Relaxed structures: HfWO4

Biaxial strain was applied to HfWO4 in the (010) plane. Positive strain is tensile. Indices refer to the conventional cell of the ordered crystal (Pc). The atoms and the rest of the lattice relaxed, so that the only stress is the imposed one.

HfWO4 (Pc), -1.6% biaxial strain in the (010) plane, relaxed in PBE (VASP):
{"group": "Pc", "cell": {"a": 4.982, "b": 5.147, "c": 5.246, "beta": 102.23}, "sites": [["Hf", "2a", 0.7117, 0.3022, 0.2918], ["O", "2a", 0.0786, 0.08, 0.3544], ["O", "2a", 0.4259, 0.4966, 0.9854], ["O", "2a", 0.5624, 0.0043, 0.011], ["O", "2a", 0.9413, 0.42, 0.6549], ["W", "2a", 0.2801, 0.2026, 0.7025]]}

HfWO4 (Pc), -0.8% biaxial strain in the (010) plane, relaxed in PBE (VASP):
{"group": "Pc", "cell": {"a": 5.022, "b": 5.108, "c": 5.289, "beta": 102.23}, "sites": [["Hf", "2a", 0.7124, 0.3023, 0.2917], ["O", "2a", 0.0777, 0.0766, 0.3582], ["O", "2a", 0.4274, 0.4976, 0.9845], ["O", "2a", 0.5602, 0.0032, 0.0119], ["O", "2a", 0.9425, 0.4229, 0.6514], ["W", "2a", 0.2797, 0.203, 0.7023]]}

HfWO4 (Pc), +0.8% biaxial strain in the (010) plane, relaxed in PBE (VASP):
{"group": "Pc", "cell": {"a": 5.103, "b": 5.032, "c": 5.374, "beta": 102.23}, "sites": [["Hf", "2a", 0.7136, 0.3024, 0.292], ["O", "2a", 0.0773, 0.0714, 0.3644], ["O", "2a", 0.43, 0.4991, 0.983], ["O", "2a", 0.5568, 0.002, 0.013], ["O", "2a", 0.9436, 0.4271, 0.6462], ["W", "2a", 0.2788, 0.2036, 0.7015]]}

HfWO4 (Pc), +1.6% biaxial strain in the (010) plane, relaxed in PBE (VASP):
{"group": "Pc", "cell": {"a": 5.144, "b": 4.996, "c": 5.417, "beta": 102.23}, "sites": [["Hf", "2a", 0.7141, 0.3025, 0.2924], ["O", "2a", 0.0775, 0.0693, 0.367], ["O", "2a", 0.431, 0.4996, 0.9822], ["O", "2a", 0.5555, 0.0017, 0.0135], ["O", "2a", 0.9436, 0.4286, 0.6441], ["W", "2a", 0.2783, 0.2038, 0.7009]]}

HfWO4 (Pc), +1.6% biaxial strain in the (010) plane, other dimensions held, relaxed in PBE (VASP):
{"group": "Pc", "cell": {"a": 5.144, "b": 5.07, "c": 5.417, "beta": 102.23}, "sites": [["Hf", "2a", 0.7139, 0.3025, 0.2925], ["O", "2a", 0.0783, 0.0717, 0.3656], ["O", "2a", 0.4326, 0.4995, 0.9829], ["O", "2a", 0.5549, 0.0028, 0.0127], ["O", "2a", 0.9429, 0.4267, 0.6456], ["W", "2a", 0.2773, 0.203, 0.7008]]}
